Relaxed structures: Cd2STe

In Cd2STe, every Cd atom was replaced by Mg, Hg or Pb. Each began in the structure of Cd2STe, and the atoms and the lattice relaxed within its symmetry.

Cd2STe (Pmc21), relaxed in PBEsol (VASP):
{"group": "Pmc2_1", "cell": {"a": 4.361, "b": 7.524, "c": 7.12}, "sites": [["Cd", "2a", 0, 0.3537, 0.9779], ["Cd", "2b", 0.5, 0.1878, 0.5198], ["S", "2a", 0, 0.3381, 0.6223], ["Te", "2b", 0.5, 0.1712, 0.1261]]}

Cd2STe (Pmc21), relaxed in WC (GPAW):
{"group": "Pmc2_1", "cell": {"a": 4.35, "b": 7.501, "c": 7.1}, "sites": [["Cd", "2a", 0, 0.3539, 0.9779], ["Cd", "2b", 0.5, 0.1873, 0.5197], ["S", "2a", 0, 0.3377, 0.6223], ["Te", "2b", 0.5, 0.1716, 0.1261]]}

Cd2STe (Pmc21), relaxed in vdW-DF3-opt2 (Quantum ESPRESSO):
{"group": "Pmc2_1", "cell": {"a": 4.401, "b": 7.589, "c": 7.204}, "sites": [["Cd", "2a", 0, 0.3542, 0.977], ["Cd", "2b", 0.5, 0.1874, 0.5198], ["S", "2a", 0, 0.3379, 0.6225], ["Te", "2b", 0.5, 0.1719, 0.1267]]}

Cd2STe (Pmc21), relaxed in r2SCAN (VASP):
{"group": "Pmc2_1", "cell": {"a": 4.406, "b": 7.589, "c": 7.187}, "sites": [["Cd", "2a", 0, 0.3545, 0.9775], ["Cd", "2b", 0.5, 0.1866, 0.5202], ["S", "2a", 0, 0.3372, 0.6222], ["Te", "2b", 0.5, 0.1727, 0.1261]]}

Cd2STe (Pmc21), relaxed in AM05 (SIESTA):
{"group": "Pmc2_1", "cell": {"a": 4.384, "b": 7.573, "c": 7.146}, "sites": [["Cd", "2a", 0, 0.3555, 0.9783], ["Cd", "2b", 0.5, 0.1876, 0.5198], ["S", "2a", 0, 0.3374, 0.6226], ["Te", "2b", 0.5, 0.1716, 0.1253]]}

Mg2STe (Pmc21), relaxed in PBEsol (VASP):
{"group": "Pmc2_1", "cell": {"a": 4.305, "b": 7.401, "c": 6.885}, "sites": [["Mg", "2a", 0, 0.3624, 0.9742], ["Mg", "2b", 0.5, 0.1893, 0.5291], ["S", "2a", 0, 0.3353, 0.6193], ["Te", "2b", 0.5, 0.1764, 0.1234]]}

Mg2STe (Pmc21), relaxed in WC (GPAW):
{"group": "Pmc2_1", "cell": {"a": 4.309, "b": 7.397, "c": 6.882}, "sites": [["Mg", "2a", 0, 0.3626, 0.9742], ["Mg", "2b", 0.5, 0.1888, 0.5292], ["S", "2a", 0, 0.3347, 0.6192], ["Te", "2b", 0.5, 0.1771, 0.1233]]}

Mg2STe (Pmc21), relaxed in vdW-DF3-opt2 (Quantum ESPRESSO):
{"group": "Pmc2_1", "cell": {"a": 4.307, "b": 7.417, "c": 6.939}, "sites": [["Mg", "2a", 0, 0.3611, 0.9742], ["Mg", "2b", 0.5, 0.1899, 0.5273], ["S", "2a", 0, 0.3367, 0.6204], ["Te", "2b", 0.5, 0.1754, 0.1242]]}

Mg2STe (Pmc21), relaxed in r2SCAN (VASP):
{"group": "Pmc2_1", "cell": {"a": 4.305, "b": 7.416, "c": 6.925}, "sites": [["Mg", "2a", 0, 0.3617, 0.9745], ["Mg", "2b", 0.5, 0.1897, 0.5273], ["S", "2a", 0, 0.3365, 0.6204], ["Te", "2b", 0.5, 0.1757, 0.1237]]}

Mg2STe (Pmc21), relaxed in HSE06 (VASP):
{"group": "Pmc2_1", "cell": {"a": 4.3, "b": 7.426, "c": 6.92}, "sites": [["Mg", "2a", 0, 0.3612, 0.9748], ["Mg", "2b", 0.5, 0.1899, 0.5273], ["S", "2a", 0, 0.3371, 0.6203], ["Te", "2b", 0.5, 0.1749, 0.1236]]}

Mg2STe (Pmc21), relaxed in AM05 (SIESTA):
{"group": "Pmc2_1", "cell": {"a": 4.35, "b": 7.482, "c": 6.937}, "sites": [["Mg", "2a", 0, 0.3612, 0.9757], ["Mg", "2b", 0.5, 0.1891, 0.5282], ["S", "2a", 0, 0.3358, 0.6196], ["Te", "2b", 0.5, 0.1759, 0.1224]]}

Hg2STe (Pmc21), relaxed in PBEsol (VASP):
{"group": "Pmc2_1", "cell": {"a": 4.385, "b": 7.566, "c": 7.193}, "sites": [["Hg", "2a", 0, 0.3513, 0.9765], ["Hg", "2b", 0.5, 0.1835, 0.5196], ["S", "2a", 0, 0.3385, 0.6222], ["Te", "2b", 0.5, 0.1725, 0.1278]]}

Hg2STe (Pmc21), relaxed in WC (GPAW):
{"group": "Pmc2_1", "cell": {"a": 4.392, "b": 7.572, "c": 7.198}, "sites": [["Hg", "2a", 0, 0.3512, 0.9769], ["Hg", "2b", 0.5, 0.1829, 0.5194], ["S", "2a", 0, 0.338, 0.622], ["Te", "2b", 0.5, 0.1729, 0.1278]]}

Hg2STe (Pmc21), relaxed in vdW-DF3-opt2 (Quantum ESPRESSO):
{"group": "Pmc2_1", "cell": {"a": 4.435, "b": 7.607, "c": 7.307}, "sites": [["Hg", "2a", 0, 0.3523, 0.9694], ["Hg", "2b", 0.5, 0.1764, 0.5248], ["S", "2a", 0, 0.3365, 0.6198], ["Te", "2b", 0.5, 0.1796, 0.1319]]}

Hg2STe (Pmc21), relaxed in r2SCAN (VASP):
{"group": "Pmc2_1", "cell": {"a": 4.429, "b": 7.609, "c": 7.273}, "sites": [["Hg", "2a", 0, 0.3511, 0.9734], ["Hg", "2b", 0.5, 0.1794, 0.5217], ["S", "2a", 0, 0.3374, 0.6213], ["Te", "2b", 0.5, 0.176, 0.1296]]}

Hg2STe (Pmc21), relaxed in HSE06 (VASP):
{"group": "Pmc2_1", "cell": {"a": 4.415, "b": 7.629, "c": 7.249}, "sites": [["Hg", "2a", 0, 0.3502, 0.9774], ["Hg", "2b", 0.5, 0.184, 0.5187], ["S", "2a", 0, 0.339, 0.6226], ["Te", "2b", 0.5, 0.1717, 0.1273]]}

Hg2STe (Pmc21), relaxed in AM05 (SIESTA):
{"group": "Pmc2_1", "cell": {"a": 4.399, "b": 7.664, "c": 7.185}, "sites": [["Hg", "2a", 0, 0.3518, 0.9804], ["Hg", "2b", 0.5, 0.189, 0.5183], ["S", "2a", 0, 0.3405, 0.6226], ["Te", "2b", 0.5, 0.1672, 0.1247]]}

Pb2STe (Pmc21), unstable to distortion according to a learned potential, relaxed in PBEsol (VASP):
{"group": "Pmc2_1", "cell": {"a": 4.717, "b": 9.681, "c": 6.356}, "sites": [["Pb", "2a", 0, 0.3489, 0.0257], ["Pb", "2b", 0.5, 0.1874, 0.5614], ["S", "2a", 0, 0.3452, 0.5877], ["Te", "2b", 0.5, 0.1436, 0.0712]]}

Pb2STe (Pmc21), unstable to distortion according to a learned potential, relaxed in WC (GPAW):
{"group": "Pmc2_1", "cell": {"a": 4.677, "b": 9.722, "c": 6.343}, "sites": [["Pb", "2a", 0, 0.3491, 0.0264], ["Pb", "2b", 0.5, 0.1865, 0.561], ["S", "2a", 0, 0.3453, 0.5873], ["Te", "2b", 0.5, 0.1436, 0.0712]]}

Pb2STe (Pmc21), unstable to distortion according to a learned potential, relaxed in vdW-DF3-opt2 (Quantum ESPRESSO) (doubtful: it relaxed to a cell whose proportions differ from the given one's by over 8%):
{"group": "Pmc2_1", "cell": {"a": 4.529, "b": 10.09, "c": 6.427}, "sites": [["Pb", "2a", 0, 0.3517, 0.0253], ["Pb", "2b", 0.5, 0.1828, 0.5605], ["S", "2a", 0, 0.3468, 0.5874], ["Te", "2b", 0.5, 0.1447, 0.0728]]}

Pb2STe (Pmc21), unstable to distortion according to a learned potential, relaxed in r2SCAN (VASP) (doubtful: it relaxed to a cell whose proportions differ from the given one's by over 8%):
{"group": "Pmc2_1", "cell": {"a": 4.507, "b": 10.297, "c": 6.493}, "sites": [["Pb", "2a", 0, 0.3524, 0.0176], ["Pb", "2b", 0.5, 0.1778, 0.5614], ["S", "2a", 0, 0.3384, 0.5912], ["Te", "2b", 0.5, 0.152, 0.0757]]}

Pb2STe (Pmc21), unstable to distortion according to a learned potential, relaxed in HSE06 (VASP) (doubtful: it relaxed to a cell whose proportions differ from the given one's by over 8%):
{"group": "Pmc2_1", "cell": {"a": 4.544, "b": 10.271, "c": 6.489}, "sites": [["Pb", "2a", 0, 0.351, 0.0151], ["Pb", "2b", 0.5, 0.1775, 0.5626], ["S", "2a", 0, 0.3354, 0.5931], ["Te", "2b", 0.5, 0.153, 0.0751]]}

Pb2STe (Pmc21), unstable to distortion according to a learned potential, relaxed in AM05 (SIESTA):
{"group": "Pmc2_1", "cell": {"a": 4.876, "b": 9.583, "c": 6.423}, "sites": [["Pb", "2a", 0, 0.3481, 0.025], ["Pb", "2b", 0.5, 0.1894, 0.5608], ["S", "2a", 0, 0.3436, 0.5882], ["Te", "2b", 0.5, 0.146, 0.0719]]}

Hg2STe (Pmc21), held on the lattice of Cd2STe, relaxed in PBEsol (VASP):
{"group": "Pmc2_1", "cell": {"a": 4.361, "b": 7.524, "c": 7.12}, "sites": [["Hg", "2a", 0, 0.3512, 0.9765], ["Hg", "2b", 0.5, 0.1836, 0.5207], ["S", "2a", 0, 0.3384, 0.6212], ["Te", "2b", 0.5, 0.1725, 0.1276]]}

Hg2STe (Pmc21), held on the lattice of Cd2STe, relaxed in WC (GPAW):
{"group": "Pmc2_1", "cell": {"a": 4.35, "b": 7.5, "c": 7.1}, "sites": [["Hg", "2a", 0, 0.3515, 0.9756], ["Hg", "2b", 0.5, 0.1812, 0.5218], ["S", "2a", 0, 0.3373, 0.6202], ["Te", "2b", 0.5, 0.1742, 0.1285]]}

Hg2STe (Pmc21), held on the lattice of Cd2STe, relaxed in vdW-DF3-opt2 (Quantum ESPRESSO):
{"group": "Pmc2_1", "cell": {"a": 4.402, "b": 7.589, "c": 7.204}, "sites": [["Hg", "2a", 0, 0.3558, 0.9691], ["Hg", "2b", 0.5, 0.1723, 0.5273], ["S", "2a", 0, 0.3342, 0.6177], ["Te", "2b", 0.5, 0.1824, 0.1319]]}

Hg2STe (Pmc21), held on the lattice of Cd2STe, relaxed in r2SCAN (VASP):
{"group": "Pmc2_1", "cell": {"a": 4.407, "b": 7.589, "c": 7.187}, "sites": [["Hg", "2a", 0, 0.3524, 0.9739], ["Hg", "2b", 0.5, 0.1783, 0.5231], ["S", "2a", 0, 0.3366, 0.62], ["Te", "2b", 0.5, 0.1766, 0.129]]}

Hg2STe (Pmc21), held on the lattice of Cd2STe, relaxed in HSE06 (VASP):
{"group": "Pmc2_1", "cell": {"a": 4.401, "b": 7.615, "c": 7.192}, "sites": [["Hg", "2a", 0, 0.3503, 0.978], ["Hg", "2b", 0.5, 0.1842, 0.5192], ["S", "2a", 0, 0.3391, 0.6218], ["Te", "2b", 0.5, 0.1712, 0.1269]]}

Hg2STe (Pmc21), held on the lattice of Cd2STe, relaxed in AM05 (SIESTA):
{"group": "Pmc2_1", "cell": {"a": 4.384, "b": 7.573, "c": 7.147}, "sites": [["Hg", "2a", 0, 0.3521, 0.9792], ["Hg", "2b", 0.5, 0.1888, 0.519], ["S", "2a", 0, 0.3391, 0.6224], ["Te", "2b", 0.5, 0.1689, 0.1254]]}
